Relaxed structures: ZrTiMo2Si4

In ZrTiMo2Si4, one Zr atom in 4 was replaced by Hf or Ta. All runs used one cell of 32 atoms, in which the atoms and the lattice relaxed.

ZrTiMo2Si4 (Pmm2), relaxed in BEEF-vdW (VASP):
{"group": "Pmm2", "cell": {"a": 3.026, "b": 7.951, "c": 5.257}, "sites": [["Mo", "1a", 0, 0, 0.966], ["Mo", "1c", 0.5, 0, 0.4698], ["Si", "2g", 0, 0.2382, 0.6233], ["Si", "2h", 0.5, 0.2325, 0.1445], ["Ti", "1d", 0.5, 0.5, 0.4667], ["Zr", "1b", 0, 0.5, 0.9679]]}

Hf substituting for Zr in ZrTiMo2Si4 (Pmm2), 1 in 4, relaxed in r2SCAN (VASP):
{"group": "Amm2", "cell": {"a": 7.841, "b": 12.173, "c": 10.551}, "sites": [["Hf", "2b", 0.5, 0, 0.5159], ["Mo", "2a", 0, 0, 0.0163], ["Mo", "2a", 0, 0, 0.5169], ["Mo", "4d", 0, 0.1247, 0.2655], ["Mo", "4d", 0, 0.1251, 0.7645], ["Mo", "4d", 0, 0.2499, 0.5169], ["Si", "4c", 0.2366, 0, 0.1874], ["Si", "4c", 0.2373, 0, 0.687], ["Si", "8f", 0.2312, 0.1253, 0.9277], ["Si", "8f", 0.2315, 0.1242, 0.4291], ["Si", "8f", 0.2371, 0.2493, 0.1888], ["Ti", "4e", 0.5, 0.1238, 0.2677], ["Ti", "4e", 0.5, 0.1245, 0.7654], ["Zr", "2b", 0.5, 0, 0.0154], ["Zr", "4e", 0.5, 0.2494, 0.5162]]}

Hf substituting for Zr in ZrTiMo2Si4 (Pmm2), 1 in 4, relaxed in PBEsol (VASP):
{"group": "Amm2", "cell": {"a": 7.942, "b": 11.921, "c": 10.381}, "sites": [["Hf", "2b", 0.5, 0, 0.5162], ["Mo", "2a", 0, 0, 0.0169], ["Mo", "2a", 0, 0, 0.5172], ["Mo", "4d", 0, 0.1248, 0.2658], ["Mo", "4d", 0, 0.1251, 0.7651], ["Mo", "4d", 0, 0.25, 0.0173], ["Si", "4c", 0.2377, 0, 0.1873], ["Si", "4c", 0.2381, 0, 0.6868], ["Si", "8f", 0.233, 0.1251, 0.9275], ["Si", "8f", 0.233, 0.1245, 0.4287], ["Si", "8f", 0.2381, 0.2494, 0.1882], ["Ti", "4e", 0.5, 0.124, 0.2678], ["Ti", "4e", 0.5, 0.1245, 0.7656], ["Zr", "2b", 0.5, 0, 0.016], ["Zr", "4e", 0.5, 0.2496, 0.5165]]}

Hf substituting for Zr in ZrTiMo2Si4 (Pmm2), 1 in 4, relaxed in BEEF-vdW (VASP):
{"group": "Amm2", "cell": {"a": 7.943, "b": 12.104, "c": 10.502}, "sites": [["Hf", "2b", 0.5, 0, 0.516], ["Mo", "2a", 0, 0, 0.0166], ["Mo", "2a", 0, 0, 0.517], ["Mo", "4d", 0, 0.1248, 0.2655], ["Mo", "4d", 0, 0.1251, 0.7648], ["Mo", "4d", 0, 0.25, 0.5171], ["Si", "4c", 0.2381, 0, 0.1877], ["Si", "4c", 0.2383, 0, 0.6873], ["Si", "8f", 0.2328, 0.1252, 0.9275], ["Si", "8f", 0.2328, 0.1245, 0.4287], ["Si", "8f", 0.2384, 0.2494, 0.1887], ["Ti", "4e", 0.5, 0.124, 0.2675], ["Ti", "4e", 0.5, 0.1245, 0.7655], ["Zr", "2b", 0.5, 0, 0.0157], ["Zr", "4e", 0.5, 0.2495, 0.5162]]}

Ta substituting for Zr in ZrTiMo2Si4 (Pmm2), 1 in 4, relaxed in r2SCAN (VASP):
{"group": "Amm2", "cell": {"a": 7.788, "b": 12.163, "c": 10.552}, "sites": [["Mo", "2a", 0, 0, 0.0148], ["Mo", "2a", 0, 0, 0.5184], ["Mo", "4d", 0, 0.1234, 0.2676], ["Mo", "4d", 0, 0.1254, 0.763], ["Mo", "4d", 0, 0.2495, 0.517], ["Si", "4c", 0.2355, 0, 0.1835], ["Si", "4c", 0.2414, 0, 0.6858], ["Si", "8f", 0.2315, 0.1263, 0.9261], ["Si", "8f", 0.2343, 0.1222, 0.4316], ["Si", "8f", 0.2363, 0.246, 0.19], ["Ta", "2b", 0.5, 0, 0.5168], ["Ti", "4e", 0.5, 0.122, 0.2681], ["Ti", "4e", 0.5, 0.1262, 0.7644], ["Zr", "2b", 0.5, 0, 0.014], ["Zr", "4e", 0.5, 0.2488, 0.5172]]}

Ta substituting for Zr in ZrTiMo2Si4 (Pmm2), 1 in 4, relaxed in PBEsol (VASP):
{"group": "Amm2", "cell": {"a": 7.912, "b": 11.888, "c": 10.366}, "sites": [["Mo", "2a", 0, 0, 0.0156], ["Mo", "2a", 0, 0, 0.5184], ["Mo", "4d", 0, 0.1237, 0.2678], ["Mo", "4d", 0, 0.1253, 0.7637], ["Mo", "4d", 0, 0.2496, 0.5174], ["Si", "4c", 0.2368, 0, 0.1841], ["Si", "4c", 0.2417, 0, 0.6845], ["Si", "8f", 0.2334, 0.1259, 0.926], ["Si", "8f", 0.2357, 0.1222, 0.4313], ["Si", "8f", 0.2378, 0.2465, 0.1893], ["Ta", "2b", 0.5, 0, 0.5167], ["Ti", "4e", 0.5, 0.1223, 0.2685], ["Ti", "4e", 0.5, 0.1255, 0.7644], ["Zr", "2b", 0.5, 0, 0.015], ["Zr", "4e", 0.5, 0.2487, 0.5173]]}

Ta substituting for Zr in ZrTiMo2Si4 (Pmm2), 1 in 4, relaxed in BEEF-vdW (VASP):
{"group": "Amm2", "cell": {"a": 7.928, "b": 12.048, "c": 10.475}, "sites": [["Mo", "2a", 0, 0, 0.0153], ["Mo", "2a", 0, 0, 0.5183], ["Mo", "4d", 0, 0.1236, 0.2676], ["Mo", "4d", 0, 0.1254, 0.7634], ["Mo", "4d", 0, 0.2496, 0.5172], ["Si", "4c", 0.237, 0, 0.1842], ["Si", "4c", 0.2421, 0, 0.6852], ["Si", "8f", 0.2333, 0.126, 0.9259], ["Si", "8f", 0.2357, 0.1222, 0.4312], ["Si", "8f", 0.238, 0.2464, 0.1899], ["Ta", "2b", 0.5, 0, 0.5166], ["Ti", "4e", 0.5, 0.1222, 0.2683], ["Ti", "4e", 0.5, 0.1257, 0.7643], ["Zr", "2b", 0.5, 0, 0.0147], ["Zr", "4e", 0.5, 0.2487, 0.5172]]}
